Relaxed structures: Zn8S7Te

The amount of Ga in Zn8S7Te was varied, by putting it in place of one Zn atom (site 6 of 8) in cells of 48 and 16 atoms. In each cell the atoms and the lattice relaxed.

Ga substituting for Zn (site 6 of 8) in Zn8S7Te (P3m1), 4.17% Ga, relaxed in PBEsol (VASP):
{"group": "P31m", "cell": {"a": 6.694, "c": 25.244}, "sites": [["Ga", "1a", 0, 0, 0.626], ["S", "1a", 0, 0, 0.1659], ["S", "1a", 0, 0, 0.5292], ["S", "1a", 0, 0, 0.7733], ["S", "2b", "1/3", "2/3", 0.166], ["S", "2b", "1/3", "2/3", 0.5302], ["S", "2b", "1/3", "2/3", 0.7758], ["S", "3c", 0, 0.3322, 0.896], ["S", "3c", 0, 0.3338, 0.4086], ["S", "3c", 0, 0.6481, 0.6541], ["S", "3c", 0, 0.6668, 0.2875], ["Te", "3c", 0, 0.6661, 0.0333], ["Zn", "1a", 0, 0, 0.2582], ["Zn", "1a", 0, 0, 0.8661], ["Zn", "2b", "1/3", "2/3", 0.2583], ["Zn", "2b", "1/3", "2/3", 0.622], ["Zn", "2b", "1/3", "2/3", 0.868], ["Zn", "3c", 0, 0.3325, 0.9869], ["Zn", "3c", 0, 0.3347, 0.5005], ["Zn", "3c", 0, 0.6627, 0.7464], ["Zn", "3c", 0, 0.6666, 0.1369], ["Zn", "3c", 0, 0.667, 0.3795]]}

Ga substituting for Zn (site 6 of 8) in Zn8S7Te (P3m1), 12.5% Ga, relaxed in PBEsol (VASP) (doubtful):
16
Lattice="1.9586 0 3.3923 1.9586 0 -3.3923 0 24.9555 0" pbc="T T T"
Zn 1.959 0.329 -1.131
S 1.959 2.633 -1.131
Zn 1.959 12.431 -1.131
S 1.959 14.749 -1.131
Zn 0 6.322 0
S 0 8.687 0
Zn 0 15.46 0
S 0 17.783 0
Zn 0 21.531 0
Te 0 24.153 0
Zn 1.959 3.316 1.131
S 1.959 5.662 1.131
Ga 1.959 9.318 1.131
S 1.959 11.713 1.131
Zn 1.959 18.498 1.131
S 1.959 20.83 1.131
